Relaxed structures: ScPt5Si

In ScPt5Si, a fraction x of the Si atoms was replaced by Ge. Every composition used one cell of 14 atoms with 2 of these sites, and the atoms and the lattice relaxed.

ScPt5Si (P4/mmm), relaxed in PBEsol:
{"group": "P4/mmm", "cell": {"a": 3.935, "c": 6.964}, "sites": [["Pt", "1c", 0.5, 0.5, 0], ["Pt", "4i", 0, 0.5, 0.2907], ["Sc", "1a", 0, 0, 0], ["Si", "1d", 0.5, 0.5, 0.5]]}

ScPt5Si (P4/mmm), relaxed in r2SCAN+rVV10:
{"group": "P4/mmm", "cell": {"a": 3.938, "c": 6.989}, "sites": [["Pt", "1c", 0.5, 0.5, 0], ["Pt", "4i", 0, 0.5, 0.2915], ["Sc", "1a", 0, 0, 0], ["Si", "1d", 0.5, 0.5, 0.5]]}

Sc2Pt10SiGe (I4/mmm), relaxed in PBEsol:
{"group": "I4/mmm", "cell": {"a": 5.586, "c": 14.021}, "sites": [["Ge", "2b", 0, 0, 0.5], ["Pt", "4e", 0, 0, 0.2506], ["Pt", "16m", 0.2476, 0.2476, 0.1068], ["Sc", "4d", 0, 0.5, 0.25], ["Si", "2a", 0, 0, 0]]}

Sc2Pt10SiGe (I4/mmm), relaxed in r2SCAN+rVV10:
{"group": "I4/mmm", "cell": {"a": 5.591, "c": 14.065}, "sites": [["Ge", "2b", 0, 0, 0.5], ["Pt", "4e", 0, 0, 0.2506], ["Pt", "16m", 0.2476, 0.2476, 0.1064], ["Sc", "4d", 0, 0.5, 0.25], ["Si", "2a", 0, 0, 0]]}

ScPt5Ge (P4/mmm), relaxed in r2SCAN:
{"group": "P4/mmm", "cell": {"a": 3.978, "c": 7.127}, "sites": [["Ge", "1d", 0.5, 0.5, 0.5], ["Pt", "1c", 0.5, 0.5, 0], ["Pt", "4i", 0, 0.5, 0.2821], ["Sc", "1a", 0, 0, 0]]}

ScPt5Ge (P4/mmm), relaxed in PBEsol:
{"group": "P4/mmm", "cell": {"a": 3.958, "c": 7.082}, "sites": [["Ge", "1d", 0.5, 0.5, 0.5], ["Pt", "1c", 0.5, 0.5, 0], ["Pt", "4i", 0, 0.5, 0.2813], ["Sc", "1a", 0, 0, 0]]}

ScPt5Ge (P4/mmm), relaxed in r2SCAN+rVV10:
{"group": "P4/mmm", "cell": {"a": 3.963, "c": 7.1}, "sites": [["Ge", "1d", 0.5, 0.5, 0.5], ["Pt", "1c", 0.5, 0.5, 0], ["Pt", "4i", 0, 0.5, 0.2823], ["Sc", "1a", 0, 0, 0]]}
